Relaxed structures: Cs2AgAuTe2

In Cs2AgAuTe2, one Cs atom in 8 was replaced by K, Sr or Ba. All runs used one cell of 24 atoms, in which the atoms and the lattice relaxed.

Cs2AgAuTe2 (P-6m2), relaxed in N12 (VASP):
{"group": "P-6m2", "cell": {"a": 4.77, "c": 11.259}, "sites": [["Ag", "1c", "1/3", "2/3", 0], ["Au", "1f", "2/3", "1/3", 0.5], ["Cs", "2g", 0, 0, 0.2501], ["Te", "1d", "1/3", "2/3", 0.5], ["Te", "1e", "2/3", "1/3", 0]]}

K substituting for Cs in Cs2AgAuTe2 (P-6m2), 1 in 8, relaxed in r2SCAN (VASP):
{"group": "P3m1", "cell": {"a": 9.58, "c": 11.108}, "sites": [["Ag", "1c", "2/3", "1/3", 0.0046], ["Ag", "3d", 0.1666, 0.3332, 0.0037], ["Au", "1b", "1/3", "2/3", 0.4965], ["Au", "3d", 0.3328, 0.1664, 0.4962], ["Cs", "1a", 0, 0, 0.75], ["Cs", "3d", 0.0009, 0.5005, 0.2502], ["Cs", "3d", 0.5003, 0.0006, 0.7494], ["K", "1a", 0, 0, 0.2507], ["Te", "1b", "1/3", "2/3", 0.9971], ["Te", "1c", "2/3", "1/3", 0.4996], ["Te", "3d", 0.1657, 0.3314, 0.4952], ["Te", "3d", 0.3314, 0.1657, 0.0058]]}

K substituting for Cs in Cs2AgAuTe2 (P-6m2), 1 in 8, relaxed in PBEsol (Quantum ESPRESSO):
{"group": "P3m1", "cell": {"a": 9.483, "c": 10.886}, "sites": [["Ag", "1c", "2/3", "1/3", 0.0042], ["Ag", "3d", 0.1666, 0.3332, 0.0036], ["Au", "1b", "1/3", "2/3", 0.4966], ["Au", "3d", 0.333, 0.1665, 0.4965], ["Cs", "1a", 0, 0, 0.7498], ["Cs", "3d", 0.0006, 0.5003, 0.2502], ["Cs", "3d", 0.5002, 0.0003, 0.7495], ["K", "1a", 0, 0, 0.2504], ["Te", "1b", "1/3", "2/3", 0.9976], ["Te", "1c", "2/3", "1/3", 0.4999], ["Te", "3d", 0.1659, 0.3318, 0.4957], ["Te", "3d", 0.3318, 0.1659, 0.0049]]}

K substituting for Cs in Cs2AgAuTe2 (P-6m2), 1 in 8, relaxed in N12 (VASP):
{"group": "P3m1", "cell": {"a": 9.53, "c": 11.109}, "sites": [["Ag", "1c", "2/3", "1/3", 0.0043], ["Ag", "3d", 0.1665, 0.3331, 0.0035], ["Au", "1b", "1/3", "2/3", 0.4968], ["Au", "3d", 0.3326, 0.1663, 0.4964], ["Cs", "1a", 0, 0, 0.7503], ["Cs", "3d", 0.0009, 0.5005, 0.25], ["Cs", "3d", 0.5004, 0.0007, 0.7497], ["K", "1a", 0, 0, 0.2498], ["Te", "1b", "1/3", "2/3", 0.9971], ["Te", "1c", "2/3", "1/3", 0.4996], ["Te", "3d", 0.1658, 0.3317, 0.4956], ["Te", "3d", 0.3317, 0.1658, 0.0055]]}

Sr substituting for Cs in Cs2AgAuTe2 (P-6m2), 1 in 8, relaxed in r2SCAN (VASP):
{"group": "P3m1", "cell": {"a": 9.701, "c": 10.71}, "sites": [["Ag", "1c", "2/3", "1/3", 0.0118], ["Ag", "3d", 0.1673, 0.3345, 0.0093], ["Au", "1b", "1/3", "2/3", 0.4935], ["Au", "3d", 0.3303, 0.1652, 0.4853], ["Cs", "1a", 0, 0, 0.7479], ["Cs", "3d", 0.0034, 0.5017, 0.2511], ["Cs", "3d", 0.5008, 0.0017, 0.746], ["Sr", "1a", 0, 0, 0.269], ["Te", "1b", "1/3", "2/3", 0.9929], ["Te", "1c", "2/3", "1/3", 0.4979], ["Te", "3d", 0.1644, 0.3288, 0.4859], ["Te", "3d", 0.326, 0.163, 0.018]]}

Sr substituting for Cs in Cs2AgAuTe2 (P-6m2), 1 in 8, relaxed in PBEsol (Quantum ESPRESSO):
{"group": "P3m1", "cell": {"a": 9.579, "c": 10.497}, "sites": [["Ag", "1c", "2/3", "1/3", 0.0107], ["Ag", "3d", 0.167, 0.3341, 0.0103], ["Au", "1b", "1/3", "2/3", 0.4949], ["Au", "3d", 0.3311, 0.1655, 0.4847], ["Cs", "1a", 0, 0, 0.7476], ["Cs", "3d", 0.0029, 0.5014, 0.2511], ["Cs", "3d", 0.5007, 0.0014, 0.7468], ["Sr", "1a", 0, 0, 0.2645], ["Te", "1b", "1/3", "2/3", 0.9934], ["Te", "1c", "2/3", "1/3", 0.4991], ["Te", "3d", 0.1651, 0.3302, 0.4862], ["Te", "3d", 0.3273, 0.1637, 0.0176]]}

Sr substituting for Cs in Cs2AgAuTe2 (P-6m2), 1 in 8, relaxed in N12 (VASP):
{"group": "P3m1", "cell": {"a": 9.637, "c": 10.738}, "sites": [["Ag", "1c", "2/3", "1/3", 0.0086], ["Ag", "3d", 0.1667, 0.3333, 0.0103], ["Au", "1b", "1/3", "2/3", 0.4912], ["Au", "3d", 0.331, 0.1655, 0.4851], ["Cs", "1a", 0, 0, 0.7492], ["Cs", "3d", 0.0002, 0.5001, 0.7472], ["Cs", "3d", 0.0008, 0.5004, 0.2493], ["Sr", "1a", 0, 0, 0.2787], ["Te", "1b", "1/3", "2/3", 0.9954], ["Te", "1c", "2/3", "1/3", 0.5007], ["Te", "3d", 0.1648, 0.3296, 0.4844], ["Te", "3d", 0.3275, 0.1637, 0.0158]]}

Ba substituting for Cs in Cs2AgAuTe2 (P-6m2), 1 in 8, relaxed in r2SCAN (VASP):
{"group": "P3m1", "cell": {"a": 9.713, "c": 10.789}, "sites": [["Ag", "1c", "2/3", "1/3", 0.0109], ["Ag", "3d", 0.1674, 0.3348, 0.0069], ["Au", "1b", "1/3", "2/3", 0.4923], ["Au", "3d", 0.3316, 0.1658, 0.4895], ["Ba", "1a", 0, 0, 0.2624], ["Cs", "1a", 0, 0, 0.747], ["Cs", "3d", 0.0019, 0.501, 0.2521], ["Cs", "3d", 0.5003, 0.0006, 0.746], ["Te", "1b", "1/3", "2/3", 0.9947], ["Te", "1c", "2/3", "1/3", 0.5002], ["Te", "3d", 0.1652, 0.3303, 0.4886], ["Te", "3d", 0.3278, 0.1639, 0.0144]]}

Ba substituting for Cs in Cs2AgAuTe2 (P-6m2), 1 in 8, relaxed in PBEsol (Quantum ESPRESSO):
{"group": "P3m1", "cell": {"a": 9.562, "c": 10.616}, "sites": [["Ag", "1c", "2/3", "1/3", 0.011], ["Ag", "3d", 0.1672, 0.3344, 0.0091], ["Au", "1b", "1/3", "2/3", 0.4917], ["Au", "3d", 0.3324, 0.1662, 0.4868], ["Ba", "1a", 0, 0, 0.257], ["Cs", "1a", 0, 0, 0.7484], ["Cs", "3d", 0.0023, 0.5011, 0.2514], ["Cs", "3d", 0.5006, 0.0013, 0.7478], ["Te", "1b", "1/3", "2/3", 0.9947], ["Te", "1c", "2/3", "1/3", 0.4998], ["Te", "3d", 0.1655, 0.3311, 0.4907], ["Te", "3d", 0.329, 0.1645, 0.0134]]}

Ba substituting for Cs in Cs2AgAuTe2 (P-6m2), 1 in 8, relaxed in N12 (VASP):
{"group": "P3m1", "cell": {"a": 9.655, "c": 10.793}, "sites": [["Ag", "1c", "2/3", "1/3", 0.0108], ["Ag", "3d", 0.167, 0.3339, 0.0082], ["Au", "1b", "1/3", "2/3", 0.4903], ["Au", "3d", 0.3321, 0.166, 0.489], ["Ba", "1a", 0, 0, 0.2651], ["Cs", "1a", 0, 0, 0.7479], ["Cs", "3d", 0.0003, 0.5002, 0.7464], ["Cs", "3d", 0.0009, 0.5005, 0.2512], ["Te", "1b", "1/3", "2/3", 0.9955], ["Te", "1c", "2/3", "1/3", 0.5018], ["Te", "3d", 0.165, 0.3301, 0.4869], ["Te", "3d", 0.3283, 0.1642, 0.0145]]}
